Relaxed structures from a DFT study of Se on O's site in ZrO2 (P42/nmc)

They can include metastable forms and reference structures, such as a clean host or a free molecule. Learned potentials proposed many of the starting structures, and made any amorphous part.

A periodic cell (O39SeZr20), relaxed in HSE06:
60
Lattice="3.6008 7.2017 -5.2272 3.6008 7.2017 5.2272 7.2017 -3.6008 -5.2272" pbc="T T T"
O 9.933 2.575 -8.128
O 8.235 4.535 -7.656
Zr 6.444 4.521 -6.625
Zr 9.979 4.45 -6.512
O 13.131 9.862 -5.662
O 9.878 2.644 -5.557
O 9.814 6.267 -5.615
O 6.283 2.747 -5.52
O 6.307 6.236 -5.427
O 8.044 0.896 -4.971
O 8.106 4.484 -5.043
O 8.085 8.069 -5.014
O 4.37 4.427 -4.859
O 11.541 8.041 -4.896
Zr 8.044 2.75 -3.969
Zr 8.072 6.287 -3.997
Zr 8.186 9.836 -3.987
Zr 11.75 9.878 -3.988
Zr 11.718 6.255 -3.924
Zr 4.48 2.614 -3.833
Zr 8.34 -0.605 -3.652
Zr 4.623 5.984 -3.696
O 6.365 -0.669 -3.002
O 9.867 2.815 -3.012
O 9.854 6.127 -3.046
O 6.294 2.546 -2.928
O 9.927 9.992 -2.89
O 2.678 2.691 -2.795
O 6.34 6.317 -2.752
O 6.511 10.042 -2.73
O 7.918 4.427 -2.46
O 4.482 0.935 -2.351
O 8.125 8.122 -2.431
O 8.195 0.95 -2.274
O 11.639 8.031 -2.32
O 4.526 4.418 -2.231
O 4.581 8.286 -2.201
O 8.158 11.966 -2.19
Zr 9.759 4.481 -1.593
Zr 2.715 0.862 -1.336
Zr 6.313 0.875 -1.342
Zr 2.616 4.453 -1.289
Zr 6.368 8.122 -1.257
Zr 9.854 8.148 -1.305
Zr 6.402 11.695 -1.203
Zr 6.304 4.533 -1.143
O 9.457 6.336 -0.557
O 6.242 2.667 -0.282
O 2.759 2.727 -0.162
O 6.262 6.358 -0.199
O 6.209 9.891 -0.178
Se 0.572 0.922 0.348
O 7.937 4.487 0.264
O 4.418 8.077 0.298
O 8.045 8.164 0.253
O 4.579 4.509 0.382
Zr 8.2 6.294 1.239
Zr 4.567 6.314 1.376
O 6.405 6.329 2.383
O 4.53 8.065 2.825

A periodic cell (O39SeZr20, charge -1, net moment 1 μB), relaxed in HSE06:
60
Lattice="3.6008 7.2017 -5.2272 3.6008 7.2017 5.2272 7.2017 -3.6008 -5.2272" pbc="T T T"
O 9.882 2.571 -8.123
O 8.287 4.587 -7.675
Zr 6.498 4.558 -6.641
Zr 9.992 4.378 -6.49
O 10.125 6.242 -5.756
O 9.868 2.569 -5.56
O 6.281 2.828 -5.483
O 6.247 6.189 -5.309
O 8.181 4.523 -5.076
O 8.22 7.946 -5.085
O 8.012 0.869 -5.029
Se 7.671 -2.649 -4.921
O 11.659 8.05 -4.936
O 4.212 4.457 -4.723
Zr 8.042 2.736 -3.979
Zr 11.663 6.217 -4.007
Zr 8.174 9.717 -4.018
Zr 11.715 9.88 -4.036
Zr 7.934 6.282 -3.899
Zr 4.444 2.64 -3.78
Zr 8.44 -0.658 -3.669
Zr 4.604 6.063 -3.66
O 9.807 6.023 -3.192
O 6.393 -0.556 -3.131
O 9.87 2.868 -3.072
O 6.281 2.524 -2.939
O 2.627 2.706 -2.782
O 9.902 10.019 -2.847
O 6.61 10.138 -2.667
O 6.298 6.245 -2.606
O 7.856 4.391 -2.482
O 8.115 8.075 -2.466
O 8.243 0.983 -2.351
O 11.535 8.004 -2.387
O 4.457 0.971 -2.342
O 4.59 8.26 -2.248
O 4.485 4.427 -2.148
O 8.167 12.132 -2.016
Zr 9.73 4.488 -1.672
Zr 6.339 0.852 -1.419
Zr 2.498 4.432 -1.366
Zr 2.696 0.857 -1.28
Zr 9.827 8.218 -1.26
Zr 6.348 8.104 -1.228
Zr 6.263 4.54 -1.077
Zr 6.375 11.701 -1.142
O 9.377 6.356 -0.671
O 9.461 2.715 -0.488
O 6.28 2.618 -0.272
O 2.838 2.761 -0.16
O 6.19 9.844 -0.17
O 6.314 6.378 -0.121
O 8.083 8.213 0.238
O 7.903 4.499 0.276
O 4.457 7.989 0.261
O 4.732 4.476 0.533
Zr 8.224 6.311 1.211
Zr 4.609 6.285 1.45
O 6.455 6.34 2.458
O 4.546 8.076 2.807

A periodic cell (O39SeZr20, charge -2), relaxed in HSE06:
60
Lattice="3.6008 7.2017 -5.2272 3.6008 7.2017 5.2272 7.2017 -3.6008 -5.2272" pbc="T T T"
O 10.09 2.805 -7.889
O 8.319 4.638 -7.679
Zr 6.411 4.536 -6.692
Zr 10.009 4.489 -6.388
O 6.734 2.708 -5.833
O 9.829 6.392 -5.574
O 9.851 2.648 -5.45
O 6.294 6.231 -5.437
O 13.489 9.83 -5.45
O 4.786 4.183 -5.138
O 8.085 0.827 -5.001
O 8.176 4.574 -5.028
O 8.027 8.085 -5.026
O 11.386 8.267 -4.984
Zr 8.013 2.766 -4.056
Zr 8.226 9.93 -4.104
Zr 8.045 6.326 -3.976
Zr 11.656 6.517 -4.002
Zr 4.456 5.788 -3.919
Zr 4.219 2.674 -3.777
Zr 11.97 9.897 -3.832
Zr 8.392 -0.551 -3.563
O 6.25 2.443 -3.189
O 9.977 10.164 -3.123
O 6.355 -0.507 -3.049
O 9.772 2.829 -2.916
O 9.898 6.186 -2.947
O 6.208 6.382 -2.772
O 2.459 2.546 -2.663
O 6.599 10.03 -2.693
O 7.887 4.49 -2.479
O 8.202 8.117 -2.499
O 4.39 0.93 -2.414
O 11.664 8.17 -2.398
O 4.545 4.331 -2.328
O 8.114 11.969 -2.277
O 8.242 0.983 -2.216
O 4.599 8.612 -1.986
Zr 9.74 4.46 -1.497
Zr 6.271 0.961 -1.441
Zr 6.462 8.148 -1.359
Zr 2.677 0.877 -1.271
Zr 2.66 4.498 -1.318
Zr 9.882 8.074 -1.299
Zr 6.288 4.681 -1.178
Zr 6.454 11.65 -1.115
O 5.961 2.768 -0.565
O 9.429 6.31 -0.494
O 2.813 2.787 -0.153
O 6.315 6.47 -0.182
O 6.161 9.852 -0.115
O 8.132 8.286 0.139
O 7.989 4.403 0.185
O 4.557 4.632 0.284
Se 0.622 0.984 0.511
O 4.242 8.161 0.501
Zr 8.192 6.33 1.257
Zr 4.463 6.375 1.447
O 6.388 6.281 2.344
O 4.465 7.806 3.055

A periodic cell (O39SeZr20, charge -3, net moment 1 μB), relaxed in HSE06:
60
Lattice="3.6008 7.2017 -5.2272 3.6008 7.2017 5.2272 7.2017 -3.6008 -5.2272" pbc="T T T"
O 9.727 2.637 -8.081
O 7.97 4.386 -7.632
Zr 9.758 4.436 -6.557
Zr 6.235 4.435 -6.512
Zr 10.033 7.897 -6.474
O 6.516 6.248 -5.684
O 6.276 2.604 -5.541
O 10.01 2.659 -5.507
O 13.546 9.888 -5.474
O 9.932 6.106 -5.378
O 8.086 4.425 -5.026
O 8.189 7.982 -5.023
O 8.206 0.887 -4.911
O 4.547 4.456 -4.905
O 11.729 8.035 -4.893
Zr 8.074 9.789 -4.075
Zr 4.5 2.595 -3.953
Zr 8.024 6.215 -3.952
Zr 8.052 2.699 -3.908
Zr 11.674 6.194 -3.909
Zr 11.55 9.866 -3.941
Zr 4.325 6.098 -3.774
Zr 8.026 -0.452 -3.313
O 9.922 2.985 -3.003
O 6.243 3.083 -3.017
O 6.225 6.242 -3.003
O 2.699 2.742 -2.928
O 9.877 6.297 -2.908
O 9.781 9.865 -2.902
O 6.11 -1.063 -2.775
O 6.42 10.073 -2.829
O 4.68 1.077 -2.431
O 8.077 4.616 -2.357
O 8 8.04 -2.44
O 11.592 8.054 -2.299
O 8.152 1.53 -2.194
O 4.401 4.655 -2.2
O 4.418 7.979 -2.177
O 8.096 12.015 -2.213
Zr 2.886 0.874 -1.484
Zr 9.889 4.437 -1.406
Zr 9.744 8.009 -1.375
Zr 6.266 4.432 -1.322
Zr 2.558 4.479 -1.297
Zr 6.225 8.081 -1.292
Zr 6.24 11.615 -1.233
O 3.184 2.761 -0.486
O 6.416 6.281 -0.397
O 9.623 6.282 -0.381
O 6.319 2.617 -0.299
O 6.423 9.844 -0.218
O 8.044 4.395 0.226
O 8.09 8.072 0.215
O 4.69 8.063 0.316
Se 1.08 1.169 0.368
O 4.779 4.505 0.436
Zr 8.105 6.21 1.155
Zr 4.516 6.295 1.34
O 6.398 6.495 2.213
O 4.554 8.147 2.84

A periodic cell (O39SeZr20, charge -4), relaxed in HSE06:
60
Lattice="3.6008 7.2017 -5.2272 3.6008 7.2017 5.2272 7.2017 -3.6008 -5.2272" pbc="T T T"
O 9.703 2.635 -8.084
O 7.956 4.409 -7.634
Zr 9.744 4.433 -6.565
Zr 6.222 4.423 -6.497
O 6.51 6.244 -5.695
O 6.232 2.597 -5.53
O 10.033 2.654 -5.501
O 13.585 9.887 -5.464
O 9.968 6.098 -5.406
O 8.166 0.895 -5.008
O 8.077 4.4 -5.024
O 8.171 7.962 -5.033
O 4.583 4.464 -4.888
O 11.72 8.032 -4.909
Zr 8.081 9.754 -4.076
Zr 4.503 2.588 -3.977
Zr 8.038 6.191 -3.952
Zr 8.033 2.652 -3.86
Zr 11.692 6.2 -3.92
Zr 11.532 9.838 -3.949
Zr 4.324 6.115 -3.768
Zr 8.07 -0.355 -3.345
O 9.928 3.011 -2.99
O 6.211 3.115 -2.994
O 6.242 6.255 -3.03
O 2.71 2.786 -2.927
O 9.889 6.28 -2.92
O 9.78 9.872 -2.882
O 6.149 -1.079 -2.802
O 6.443 9.975 -2.805
O 4.654 1.083 -2.447
O 8.036 8.011 -2.439
O 8.076 4.621 -2.343
O 11.584 8.059 -2.341
O 4.404 4.716 -2.168
O 8.099 12.036 -2.219
O 8.115 1.632 -2.072
O 4.415 7.909 -2.141
Zr 2.88 0.868 -1.467
Zr 9.895 4.423 -1.394
Zr 9.765 7.998 -1.365
Zr 6.433 0.697 -1.319
Zr 6.264 4.42 -1.304
Zr 2.551 4.49 -1.315
Zr 6.237 8.088 -1.302
Zr 6.223 11.628 -1.297
O 3.177 2.774 -0.478
O 6.43 6.268 -0.41
O 9.599 6.275 -0.389
O 6.286 2.604 -0.275
O 6.395 9.863 -0.223
O 8.047 4.375 0.234
O 8.063 8.062 0.205
O 4.736 8.059 0.338
Se 1.068 1.196 0.398
O 4.788 4.49 0.459
Zr 8.113 6.2 1.168
Zr 4.514 6.285 1.331
O 6.394 6.511 2.202
O 4.569 8.166 2.859

A periodic cell (O39SeZr20, charge +6), relaxed in DD-RSH-CAM:
60
Lattice="3.6008 7.2017 -5.2272 3.6008 7.2017 5.2272 7.2017 -3.6008 -5.2272" pbc="T T T"
O 9.922 2.484 -7.909
O 8.132 4.567 -7.77
Zr 6.301 4.619 -6.506
Zr 9.87 4.391 -6.352
O 9.977 6.29 -5.635
O 9.807 2.619 -5.365
O 6.314 2.777 -5.382
O 13.525 9.965 -5.423
O 7.574 -2.12 -5.263
O 6.151 6.465 -5.322
O 7.978 0.841 -5.072
O 8.09 4.567 -5.081
O 4.482 4.451 -4.989
O 11.74 8.043 -4.987
O 8.303 8.172 -4.992
Se 6.316 -2.497 -4.176
Zr 7.98 2.71 -3.964
Zr 11.741 6.176 -3.979
Zr 4.501 2.655 -3.901
Zr 8.099 6.378 -3.922
Zr 8.166 9.912 -3.861
Zr 8.437 -0.679 -3.787
Zr 4.569 6.057 -3.748
Zr 11.705 9.619 -3.731
O 6.31 -0.927 -3.462
O 9.873 2.63 -2.869
O 9.871 6.152 -2.892
O 2.724 2.698 -2.766
O 6.251 2.578 -2.745
O 6.32 6.271 -2.725
O 6.474 9.917 -2.667
O 9.918 9.868 -2.695
O 4.494 8.164 -2.573
O 7.997 4.374 -2.511
O 4.494 0.797 -2.379
O 8.136 0.819 -2.37
O 4.552 4.452 -2.405
O 8.111 8.04 -2.406
O 11.634 8.027 -2.408
O 8.136 11.724 -2.371
Zr 9.892 4.326 -1.767
Zr 2.734 0.936 -1.363
Zr 2.658 4.437 -1.278
Zr 6.275 4.493 -1.346
Zr 6.293 8.086 -1.334
Zr 9.858 8.304 -1.321
Zr 6.395 1.042 -1.159
Zr 6.367 11.674 -1.213
O 2.693 2.607 -0.074
O 6.596 2.859 -0.088
O 6.309 6.234 -0.099
O 6.285 9.817 -0.147
O 8.655 5.092 -0.045
O 4.453 7.988 0.122
O 4.463 4.421 0.184
O 8.195 8.083 0.172
Zr 4.462 6.183 1.271
Zr 7.79 6.498 1.405
O 6.193 6.304 2.541
O 4.567 8.079 2.704

A periodic cell (O39SeZr20, charge +5, net moment 1 μB), relaxed in DD-RSH-CAM:
60
Lattice="3.6008 7.2017 -5.2272 3.6008 7.2017 5.2272 7.2017 -3.6008 -5.2272" pbc="T T T"
O 9.926 2.388 -8.016
O 8.026 4.438 -7.687
Zr 9.879 4.502 -6.453
Zr 6.29 4.635 -6.49
O 9.975 6.344 -5.648
O 13.595 10.063 -5.595
O 9.726 2.669 -5.5
O 7.444 -1.993 -5.394
O 6.312 2.806 -5.395
O 6.136 6.501 -5.313
O 8.081 4.641 -5.1
O 7.899 0.84 -4.983
O 8.293 8.217 -4.972
O 4.454 4.449 -4.936
O 11.797 8.079 -4.949
Se 6.354 -2.872 -4.349
Zr 8.022 2.763 -4.04
Zr 11.788 6.208 -3.982
Zr 8.101 6.415 -3.953
Zr 4.557 2.653 -3.871
Zr 8.301 -0.718 -3.777
Zr 8.08 9.943 -3.838
Zr 4.625 6.06 -3.691
Zr 11.617 9.649 -3.636
O 6.303 -1.251 -3.275
O 9.873 2.687 -2.974
O 9.886 6.213 -2.951
O 6.294 2.573 -2.751
O 2.768 2.712 -2.769
O 6.389 6.253 -2.713
O 9.823 9.822 -2.687
O 6.406 9.944 -2.681
O 8 4.382 -2.606
O 8.076 8.04 -2.356
O 4.584 8.07 -2.44
O 4.54 0.768 -2.341
O 8.124 0.775 -2.315
O 4.615 4.457 -2.312
O 11.622 8.031 -2.325
O 8.111 11.749 -2.33
Zr 9.883 4.418 -1.867
Zr 2.744 0.954 -1.376
Zr 2.707 4.462 -1.274
Zr 6.403 4.527 -1.315
Zr 6.278 8.044 -1.306
Zr 9.832 8.283 -1.283
Zr 6.404 1.086 -1.16
Zr 6.352 11.621 -1.218
O 8.568 5.116 -0.204
O 2.636 2.601 -0.074
O 6.616 2.884 -0.072
O 6.293 6.263 -0.082
O 6.316 9.791 -0.145
O 4.404 4.451 0.249
O 4.403 8.026 0.161
O 8.298 8.045 0.26
Zr 4.506 6.236 1.29
Zr 7.913 6.409 1.417
O 6.246 6.295 2.517
O 4.609 8.096 2.68

A periodic cell (O39SeZr20, charge +4), relaxed in DD-RSH-CAM:
60
Lattice="3.6008 7.2017 -5.2272 3.6008 7.2017 5.2272 7.2017 -3.6008 -5.2272" pbc="T T T"
O 9.513 2.644 -7.802
O 8.009 4.643 -7.685
Zr 6.277 4.329 -6.588
Zr 9.865 4.514 -6.476
O 6.524 6.338 -5.803
O 6.139 2.602 -5.593
O 9.875 6.333 -5.398
O 6.479 -0.97 -5.322
O 9.952 2.733 -5.324
O 8.176 8.178 -5.182
O 13.459 9.981 -5.221
O 8.075 4.467 -5.06
O 4.484 4.52 -4.975
O 11.689 8.171 -4.976
O 8.073 1.043 -4.911
Se 5.417 7.341 -4.924
Zr 4.57 2.593 -4.128
Zr 11.702 6.412 -4.001
Zr 8.046 9.841 -3.989
Zr 11.563 10.06 -4.008
Zr 8.198 6.269 -3.946
Zr 8.119 -0.63 -3.797
Zr 8.188 2.841 -3.821
Zr 4.034 5.932 -3.495
O 6.182 6.313 -3.283
O 2.697 2.484 -3.058
O 6.323 2.89 -2.984
O 6.304 9.781 -2.911
O 9.854 9.894 -2.896
O 9.978 6.062 -2.823
O 6.392 -0.892 -2.721
O 9.953 2.896 -2.716
O 4.799 0.988 -2.609
O 8.118 7.921 -2.499
O 8.206 0.945 -2.366
O 8.016 4.625 -2.432
O 4.364 7.894 -2.429
O 8.128 11.825 -2.37
O 4.296 4.387 -2.272
O 11.636 7.84 -2.287
Zr 3.059 1.133 -1.64
Zr 6.21 4.438 -1.384
Zr 9.851 7.973 -1.35
Zr 6.263 8.112 -1.38
Zr 6.404 0.881 -1.257
Zr 9.719 4.523 -1.283
Zr 6.426 11.833 -1.223
Zr 2.489 4.56 -1.105
O 5.977 6.28 -0.57
O 6.325 9.947 -0.373
O 2.613 2.743 -0.272
O 6.382 2.73 -0.309
O 8.036 4.621 0.14
O 8.033 7.969 0.072
O 4.492 4.424 0.284
O 4.459 8.173 0.303
Zr 4.559 6.254 1.168
Zr 8.228 6.331 1.363
O 6.34 6.71 2.078
O 4.627 7.88 3.921

A periodic cell (O39SeZr20, charge +3, net moment 1 μB), relaxed in DD-RSH-CAM:
60
Lattice="3.6008 7.2017 -5.2272 3.6008 7.2017 5.2272 7.2017 -3.6008 -5.2272" pbc="T T T"
O 9.655 2.537 -7.916
O 8.092 4.53 -7.714
Zr 6.34 4.441 -6.585
Zr 9.891 4.496 -6.489
O 6.718 6.236 -5.762
O 6.085 2.649 -5.647
O 10.02 2.695 -5.411
O 9.936 6.302 -5.447
O 13.519 9.984 -5.316
O 8.168 4.416 -5.062
O 8.193 8.159 -5.112
O 8.117 1.122 -4.958
O 4.484 4.514 -5.031
O 11.716 8.144 -4.933
Zr 4.529 2.6 -4.063
Zr 8.011 6.269 -4.031
Zr 11.626 10.025 -4.017
Zr 11.688 6.38 -3.929
Zr 8.02 9.86 -3.919
Zr 8.036 -0.419 -3.763
Zr 8.223 2.861 -3.808
Zr 4.233 5.939 -3.618
O 6.195 6.003 -3.087
O 2.68 2.358 -2.989
O 6.307 2.874 -3.04
O 9.874 9.801 -2.959
O 9.88 6.118 -2.866
O 6.244 9.953 -2.864
O 6.391 -0.921 -2.765
O 10.032 2.925 -2.774
O 4.807 0.931 -2.556
O 7.974 7.979 -2.492
O 4.291 4.328 -2.357
O 8.033 4.519 -2.432
O 8.155 11.764 -2.423
O 8.175 1.089 -2.313
O 4.449 7.825 -2.306
O 11.63 7.817 -2.265
Zr 3.105 0.852 -1.544
Zr 6.193 4.461 -1.446
Zr 9.768 8.07 -1.418
Zr 9.662 4.586 -1.318
Zr 6.22 8.122 -1.262
Zr 6.446 11.793 -1.252
Zr 6.41 0.899 -1.185
Zr 2.525 4.535 -1.206
O 6.068 6.245 -0.445
O 6.436 2.736 -0.342
O 6.304 9.962 -0.316
O 2.652 2.63 -0.246
O 9.939 6.383 -0.167
O 8.093 4.603 0.145
O 7.979 8.01 0.124
O 4.455 4.37 0.211
Se 1.275 0.916 0.371
O 4.515 8.13 0.378
Zr 4.558 6.193 1.147
Zr 8.229 6.317 1.31
O 6.343 6.553 2.17
O 4.573 8.083 3.866

A periodic cell (O39SeZr20, charge +2), relaxed in DD-RSH-CAM:
60
Lattice="3.6008 7.2017 -5.2272 3.6008 7.2017 5.2272 7.2017 -3.6008 -5.2272" pbc="T T T"
O 9.933 2.594 -8.083
O 8.237 4.651 -7.677
Zr 6.437 4.544 -6.623
Zr 9.965 4.494 -6.458
O 6.523 2.764 -5.642
O 10.03 6.337 -5.629
O 9.884 2.665 -5.524
O 13.378 9.833 -5.515
O 6.239 6.217 -5.366
O 8.113 0.919 -5.016
O 8.185 4.591 -5.048
O 8.063 8.018 -5
O 11.563 8.179 -4.967
O 4.477 4.28 -4.931
Zr 8.067 2.818 -4.015
Zr 11.601 6.396 -4.027
Zr 8.189 9.826 -4.004
Zr 7.992 6.284 -3.869
Zr 11.787 9.909 -3.936
Zr 4.355 2.558 -3.754
Zr 4.561 5.855 -3.781
Zr 8.402 -0.484 -3.629
O 6.412 -0.55 -3.063
O 6.281 2.512 -3.045
O 9.932 3.047 -2.964
O 9.85 6.042 -2.998
O 9.935 10.023 -2.957
O 2.536 2.49 -2.755
O 6.207 6.318 -2.736
O 6.545 10.039 -2.691
O 7.809 4.456 -2.487
O 4.536 0.903 -2.366
O 11.628 8.042 -2.393
O 8.113 8.08 -2.427
O 8.3 1.09 -2.318
O 4.433 4.339 -2.296
O 4.527 8.375 -2.249
O 8.173 11.963 -2.247
Zr 6.405 0.936 -1.42
Zr 9.513 4.482 -1.414
Zr 2.554 4.467 -1.268
Zr 9.856 8.162 -1.316
Zr 2.9 0.856 -1.23
Zr 6.192 4.556 -1.157
Zr 6.317 8.142 -1.242
Zr 6.467 11.679 -1.191
O 9.458 6.37 -0.493
O 6.123 2.689 -0.363
O 6.292 6.353 -0.19
O 6.151 9.925 -0.159
O 2.771 2.733 -0.122
O 7.983 4.456 0.182
O 8.04 8.218 0.212
O 4.545 4.522 0.331
O 4.459 8.086 0.418
Se 0.569 0.973 0.5
Zr 8.196 6.356 1.243
Zr 4.528 6.252 1.346
O 6.308 6.5 2.407
O 4.405 8.123 3.935

A periodic cell (O39SeZr20, charge +1, net moment 1 μB), relaxed in DD-RSH-CAM:
60
Lattice="3.6008 7.2017 -5.2272 3.6008 7.2017 5.2272 7.2017 -3.6008 -5.2272" pbc="T T T"
O 9.795 2.567 -7.979
O 8.179 4.536 -7.664
Zr 6.415 4.489 -6.595
Zr 9.942 4.475 -6.481
O 6.557 6.262 -5.656
O 9.948 6.31 -5.574
O 6.299 2.713 -5.516
O 9.942 2.668 -5.459
O 13.519 9.979 -5.419
O 8.17 4.474 -5.019
O 8.166 8.115 -5.045
O 8.101 0.941 -4.894
O 4.471 4.457 -4.878
O 11.722 8.147 -4.872
Zr 8.017 6.322 -4.029
Zr 8.13 9.835 -3.958
Zr 11.693 9.958 -3.957
Zr 4.518 2.62 -3.904
Zr 8.076 2.781 -3.92
Zr 11.731 6.294 -3.936
Zr 8.251 -0.564 -3.607
Zr 4.396 5.968 -3.607
O 6.355 -0.784 -2.957
O 9.844 6.181 -3.035
O 2.731 2.652 -2.854
O 6.3 2.684 -2.89
O 9.871 2.77 -2.884
O 6.266 6.227 -2.919
O 9.907 9.914 -2.885
O 6.441 10.04 -2.732
O 4.593 0.92 -2.442
O 7.987 4.472 -2.449
O 8.055 8.075 -2.439
O 8.173 0.976 -2.211
O 4.449 4.431 -2.203
O 11.63 7.91 -2.242
O 4.512 8.122 -2.24
O 8.175 11.916 -2.226
Zr 2.795 0.814 -1.563
Zr 9.807 4.582 -1.608
Zr 6.303 0.909 -1.284
Zr 6.303 4.49 -1.253
Zr 6.283 8.121 -1.256
Zr 9.808 8.134 -1.348
Zr 2.583 4.44 -1.197
Zr 6.424 11.754 -1.187
O 9.587 6.339 -0.48
O 6.296 2.692 -0.257
O 6.243 6.297 -0.319
O 2.652 2.629 -0.163
O 6.255 9.924 -0.215
Se 0.854 0.906 0.249
O 8.007 4.483 0.198
O 8.031 8.139 0.217
O 4.493 8.1 0.259
O 4.481 4.449 0.364
Zr 8.197 6.284 1.201
Zr 4.491 6.306 1.299
O 6.372 6.393 2.229
O 4.514 8.099 2.739

A periodic cell (O39SeZr20), relaxed in DD-RSH-CAM:
60
Lattice="3.6008 7.2017 -5.2272 3.6008 7.2017 5.2272 7.2017 -3.6008 -5.2272" pbc="T T T"
O 9.92 2.537 -8.137
O 8.254 4.536 -7.655
Zr 6.46 4.523 -6.637
Zr 9.982 4.451 -6.491
O 13.122 9.856 -5.67
O 9.878 2.642 -5.567
O 9.809 6.269 -5.621
O 6.294 2.749 -5.537
O 6.33 6.23 -5.449
O 8.059 0.906 -4.96
O 8.108 4.481 -5.037
O 8.086 8.064 -5.004
O 11.536 8.039 -4.882
O 4.354 4.412 -4.848
Zr 8.047 2.757 -3.967
Zr 8.062 6.284 -4.004
Zr 8.186 9.838 -3.994
Zr 11.749 9.875 -4
Zr 11.713 6.253 -3.92
Zr 4.478 2.604 -3.825
Zr 4.607 5.953 -3.686
Zr 8.331 -0.587 -3.647
O 9.845 6.106 -3.053
O 6.358 -0.637 -3.012
O 9.871 2.832 -3.021
O 6.297 2.538 -2.944
O 9.932 9.999 -2.908
O 2.674 2.695 -2.808
O 6.334 6.314 -2.768
O 6.511 10.064 -2.745
O 7.918 4.416 -2.446
O 8.12 8.134 -2.421
O 8.2 0.941 -2.256
O 4.483 0.961 -2.339
O 11.62 8.008 -2.304
O 4.527 4.424 -2.216
O 4.574 8.299 -2.179
O 8.164 11.985 -2.17
Zr 9.762 4.477 -1.604
Zr 2.725 0.866 -1.338
Zr 6.314 0.876 -1.347
Zr 2.6 4.453 -1.296
Zr 6.363 8.122 -1.258
Zr 9.841 8.151 -1.304
Zr 6.407 11.686 -1.2
Zr 6.306 4.537 -1.136
O 9.461 6.338 -0.557
O 6.232 2.665 -0.296
O 2.777 2.731 -0.182
O 6.262 6.365 -0.207
O 6.198 9.882 -0.187
O 7.924 4.488 0.27
O 4.408 8.075 0.312
O 8.044 8.164 0.261
Se 0.576 0.915 0.355
O 4.601 4.513 0.4
Zr 8.206 6.291 1.227
Zr 4.577 6.316 1.387
O 6.42 6.334 2.372
O 4.54 8.064 2.832

A periodic cell (O39SeZr20, charge -1, net moment 1 μB), relaxed in DD-RSH-CAM:
60
Lattice="3.6008 7.2017 -5.2272 3.6008 7.2017 5.2272 7.2017 -3.6008 -5.2272" pbc="T T T"
O 9.875 2.547 -8.138
O 8.29 4.581 -7.664
Zr 6.498 4.559 -6.642
Zr 9.994 4.388 -6.485
O 10.118 6.244 -5.748
O 9.865 2.578 -5.578
O 6.296 2.82 -5.501
O 6.261 6.192 -5.316
O 8.178 4.521 -5.064
O 8.228 7.949 -5.071
O 8.023 0.878 -5.016
Se 7.664 -2.66 -4.915
O 11.662 8.047 -4.921
O 4.222 4.446 -4.731
Zr 8.042 2.741 -3.979
Zr 11.665 6.214 -4.007
Zr 8.173 9.727 -4.02
Zr 11.712 9.878 -4.045
Zr 7.938 6.28 -3.905
Zr 4.44 2.63 -3.776
Zr 8.434 -0.638 -3.669
Zr 4.594 6.032 -3.649
O 9.807 6.022 -3.184
O 6.386 -0.557 -3.123
O 9.875 2.871 -3.079
O 6.282 2.521 -2.956
O 9.903 10.017 -2.864
O 2.627 2.718 -2.796
O 6.603 10.158 -2.686
O 6.298 6.245 -2.623
O 7.865 4.388 -2.465
O 8.103 8.084 -2.456
O 11.527 7.992 -2.367
O 4.456 0.99 -2.33
O 8.235 0.973 -2.333
O 4.59 8.247 -2.237
O 4.485 4.439 -2.148
O 8.171 12.134 -2.016
Zr 9.739 4.483 -1.685
Zr 6.335 0.853 -1.419
Zr 2.493 4.434 -1.365
Zr 2.704 0.86 -1.271
Zr 9.819 8.212 -1.266
Zr 6.343 8.102 -1.227
Zr 6.267 4.544 -1.073
Zr 6.373 11.698 -1.148
O 9.38 6.357 -0.664
O 9.451 2.709 -0.499
O 6.279 2.622 -0.286
O 2.844 2.765 -0.173
O 6.184 9.84 -0.181
O 6.314 6.384 -0.127
O 7.889 4.502 0.291
O 4.453 7.991 0.274
O 8.08 8.212 0.25
O 4.742 4.483 0.532
Zr 8.226 6.307 1.206
Zr 4.618 6.288 1.455
O 6.463 6.339 2.451
O 4.556 8.074 2.807

A periodic cell (O39SeZr20, charge -2), relaxed in DD-RSH-CAM:
60
Lattice="3.6008 7.2017 -5.2272 3.6008 7.2017 5.2272 7.2017 -3.6008 -5.2272" pbc="T T T"
O 10.067 2.804 -7.902
O 8.314 4.646 -7.668
Zr 6.411 4.539 -6.694
Zr 10.006 4.491 -6.389
O 6.723 2.707 -5.832
O 9.825 6.388 -5.587
O 9.852 2.65 -5.459
O 6.322 6.232 -5.466
O 13.471 9.828 -5.458
O 4.784 4.194 -5.128
O 8.093 0.832 -4.982
O 8.18 4.566 -5.016
O 8.03 8.087 -5.016
O 11.38 8.254 -4.961
Zr 8.009 2.767 -4.059
Zr 8.226 9.935 -4.112
Zr 8.033 6.324 -3.98
Zr 11.654 6.502 -3.995
Zr 4.436 5.78 -3.91
Zr 4.229 2.672 -3.776
Zr 11.952 9.896 -3.841
Zr 8.382 -0.547 -3.554
O 6.253 2.454 -3.18
O 6.355 -0.508 -3.05
O 9.974 10.157 -3.119
O 9.889 6.178 -2.958
O 9.77 2.837 -2.928
O 6.206 6.373 -2.792
O 2.468 2.54 -2.684
O 6.598 10.037 -2.707
O 7.893 4.487 -2.463
O 8.194 8.113 -2.484
O 4.399 0.939 -2.4
O 11.659 8.157 -2.381
O 4.535 4.337 -2.313
O 8.114 11.982 -2.267
O 8.244 0.972 -2.187
O 4.598 8.595 -1.984
Zr 9.743 4.459 -1.505
Zr 6.275 0.958 -1.435
Zr 6.458 8.15 -1.354
Zr 2.689 0.88 -1.282
Zr 2.651 4.501 -1.316
Zr 9.875 8.077 -1.302
Zr 6.285 4.674 -1.185
Zr 6.458 11.648 -1.113
O 5.974 2.767 -0.558
O 9.438 6.315 -0.501
O 2.835 2.792 -0.178
O 6.326 6.465 -0.203
O 6.166 9.854 -0.125
O 7.984 4.413 0.197
O 8.132 8.283 0.156
O 4.572 4.637 0.301
Se 0.639 0.979 0.503
O 4.249 8.158 0.496
Zr 8.194 6.328 1.248
Zr 4.463 6.379 1.449
O 6.389 6.29 2.327
O 4.468 7.819 3.046
